TaNbCN (P3m1)

The starting structure is that of NbN (P-6m2), with 1/2 of the N replaced by C and 1/2 of the Nb replaced by Ta in one ordered arrangement.

The geometry is from PBE (VASP, 520 eV cutoff) under symmetry constraints. Values from the machine-learned potential PET-OMat-S follow a separate relaxation.

Computing times, on virtual CPUs of a shared server
Method | k-points | One run
PBE (VASP) | 15×15×7 | 1.7 min on 1 CPU
LAK (VASP) | 15×15×7 | 6 min on 2 CPUs
PET-OMat-S | n/a | under 1 s on 1 CPU
One run is the wall time to compute the 4-atom cell from scratch, at fixed geometry with those k-points, plus any analysis of its bands, orbitals and charges, which differs between methods.

The density of states is a broadened average over interpolated bands, and can be 20% or more from the value at the Fermi level itself. The formation energy's elemental references include diamond-cubic C.

The crystal is trigonal (P3m1). Its primitive cell in extended XYZ format, in Å:
4
Lattice="3.0058 0 0 -1.5029 2.6031 0 0 0 5.7486" pbc="T T T"
C 0 1.735 0.005
N 0 1.735 2.867
Nb 1.503 0.868 4.329
Ta 1.503 0.868 1.422

Formation energy (eV/atom): PBE gives −0.729, PET-OMat-S gives −0.760
Bulk modulus (GPa): PET-OMat-S gives 302
Density of states within 0.4 eV of E_F (states/eV per atom): PBE gives 0.50

At 0 K, PET-OMat-S finds no imaginary vibration in a supercell of 16 atoms.